K4NiPdS4 (C2/m)

This crystal was built from K2PdTe2 (Immm) by replacing 50% of the Pd by Ni in an ordered pattern, then replacing Te by S.

How was it computed?
HSE06: hybrid DFT (VASP), gave the structure
G0W0@r2SCAN: many-body GW (VASP), at the HSE06 geometry

Computing times, on virtual CPUs of a shared AMD EPYC server
Method | k-points | One run
HSE06 (VASP) | 3×3×2 | 7 min on 16 CPUs
r2SCAN (VASP) | 5×5×4 | 3.2 min on 6 CPUs
r2SCAN50 (VASP) | 3×3×2 | 7.3 min on 12 CPUs
G0W0@r2SCAN (VASP) | 3×3×2 | 12 min on 16 CPUs
evGW0@PBEsol (VASP) | 2×2×2 | 18 min on 16 CPUs
One run is the wall time to compute the 10-atom cell from scratch, at fixed geometry with those k-points, plus any analysis of its bands, orbitals and charges, which differs between methods. Semilocal runs correct the energies, forces and stresses of HSE06 (VASP) for a coarse k-mesh, and a single run's time leaves them out.

The G0W0@r2SCAN k-mesh misses a band edge, which was reached by a step of 0.12 eV along the r2SCAN bands. The properties listed below are for a state with no moment on Ni. The formation energy's elemental references include the S8 molecule. The HSE06 k-mesh is coarse, which can put its gap about 0.05 eV off.

Where are the atoms?
The crystal is monoclinic (C2/m). Its primitive cell in extended XYZ format, in Å:
10
Lattice="-1.755 3.5708 -4.7144 -1.755 -3.5708 -4.7144 -7.029 0 0.0034" pbc="T T T"
K -3.506 0 -6.478
K -7.039 0 -6.529
K -3.518 0 -2.949
K -7.014 0 -2.894
Ni -5.272 0 0.003
Pd -1.757 0 0.001
S -8.706 -2.074 -4.687
S -5.348 -2.074 -4.737
S -8.706 2.074 -4.687
S -5.348 2.074 -4.737

What does the calculation predict?
Property | HSE06 | G0W0@r2SCAN
Band gap (eV) | 2.33 | 2.04
Formation energy (eV/atom) | −1.034 | n/a
Volume per atom (Å³) | 23.67 | n/a

In HSE06 the gap is indirect; the valence edge is mainly S p and Ni d. The self-consistent evGW0@PBEsol in the program VASP gives a band gap of 1.93 eV. r2SCAN50 typically makes a semiconductor's gap 2.2 eV too wide. The hybrid r2SCAN50 in the program VASP disagrees on the band gap, giving 4.81 eV. Local-orbital LDA in the program SIESTA disagrees on the band gap, giving 0.41 eV.

What is known of its stability?
At 0 K, the machine-learned potential MACE-MPA-0 finds no imaginary vibration in a supercell of 80 atoms.